Relaxed structures: La2FePd3As4

In La2FePd3As4, one Pd atom in 9 (4-fold site) was replaced by Li or Zn. All runs used one cell of 30 atoms, in which the atoms and the lattice relaxed.

La2FePd3As4 (C222), spin-polarized, not the ground state, relaxed in PBEsol:
{"group": "C222", "cell": {"a": 6.139, "b": 6.147, "c": 9.885}, "sites": [["As", "2c", 0, 0.5, 0.5], ["As", "2d", 0, 0, 0.5], ["As", "4k", 0.25, 0.25, 0.1244], ["Fe", "2a", 0, 0, 0], ["La", "4k", 0.25, 0.25, 0.7508], ["Pd", "2b", 0, 0.5, 0], ["Pd", "4k", 0.25, 0.25, 0.3754]]}

Li substituting for Pd (4-fold site) in La2FePd3As4 (C222), 1 in 9, spin-polarized, not the ground state, relaxed in PBEsol:
{"group": "C222", "cell": {"a": 6.145, "b": 18.388, "c": 9.89}, "sites": [["As", "2c", 0, 0.5, 0.5], ["As", "2d", 0, 0, 0.5], ["As", "4h", 0, 0.1665, 0.5], ["As", "4h", 0, 0.3334, 0.5], ["As", "4k", 0.25, 0.25, 0.1242], ["As", "8l", 0.2462, 0.4175, 0.8767], ["Fe", "2a", 0, 0, 0], ["Fe", "4g", 0, 0.3331, 0], ["La", "4k", 0.25, 0.25, 0.7515], ["La", "8l", 0.2479, 0.0837, 0.2494], ["Li", "2b", 0, 0.5, 0], ["Pd", "4g", 0, 0.1665, 0], ["Pd", "4k", 0.25, 0.25, 0.3752], ["Pd", "8l", 0.2498, 0.4168, 0.6249]]}

Li substituting for Pd (4-fold site) in La2FePd3As4 (C222), 1 in 9, spin-polarized, not the ground state, relaxed in r2SCAN (doubtful):
{"group": "C222", "cell": {"a": 6.272, "b": 18.756, "c": 9.966}, "sites": [["As", "2c", 0, 0.5, 0.5], ["As", "2d", 0, 0, 0.5], ["As", "4h", 0, 0.1658, 0.5], ["As", "4h", 0, 0.3345, 0.5], ["As", "4k", 0.25, 0.25, 0.132], ["As", "8l", 0.2478, 0.0821, 0.8738], ["Fe", "2a", 0, 0, 0], ["Fe", "4g", 0, 0.3277, 0], ["La", "4k", 0.25, 0.25, 0.744], ["La", "8l", 0.2473, 0.085, 0.2529], ["Li", "2b", 0, 0.5, 0], ["Pd", "4g", 0, 0.1692, 0], ["Pd", "4k", 0.25, 0.25, 0.3846], ["Pd", "8l", 0.2499, 0.4172, 0.6206]]}

Zn substituting for Pd (4-fold site) in La2FePd3As4 (C222), 1 in 9, spin-polarized, not the ground state, relaxed in PBEsol:
{"group": "C222", "cell": {"a": 6.134, "b": 18.366, "c": 9.943}, "sites": [["As", "2c", 0, 0.5, 0.5], ["As", "2d", 0, 0, 0.5], ["As", "4h", 0, 0.1666, 0.5], ["As", "4h", 0, 0.3328, 0.5], ["As", "4k", 0.25, 0.25, 0.1238], ["As", "8l", 0.2477, 0.417, 0.8737], ["Fe", "2a", 0, 0, 0], ["Fe", "4g", 0, 0.3335, 0], ["La", "4k", 0.25, 0.25, 0.7526], ["La", "8l", 0.2478, 0.084, 0.2508], ["Pd", "4g", 0, 0.1657, 0], ["Pd", "4k", 0.25, 0.25, 0.3742], ["Pd", "8l", 0.2485, 0.4169, 0.6245], ["Zn", "2b", 0, 0.5, 0]]}

Zn substituting for Pd (4-fold site) in La2FePd3As4 (C222), 1 in 9, spin-polarized, not the ground state, relaxed in r2SCAN (doubtful):
{"group": "C222", "cell": {"a": 6.272, "b": 18.673, "c": 9.977}, "sites": [["As", "2c", 0, 0.5, 0.5], ["As", "2d", 0, 0, 0.5], ["As", "4h", 0, 0.167, 0.5], ["As", "4h", 0, 0.3318, 0.5], ["As", "4k", 0.25, 0.25, 0.1237], ["As", "8l", 0.2414, 0.4175, 0.8707], ["Fe", "2a", 0, 0, 0], ["Fe", "4g", 0, 0.3341, 0], ["La", "4k", 0.25, 0.25, 0.7515], ["La", "8l", 0.2475, 0.084, 0.256], ["Pd", "4g", 0, 0.1624, 0], ["Pd", "4k", 0.25, 0.25, 0.3768], ["Pd", "8l", 0.2476, 0.4166, 0.6188], ["Zn", "2b", 0, 0.5, 0]]}
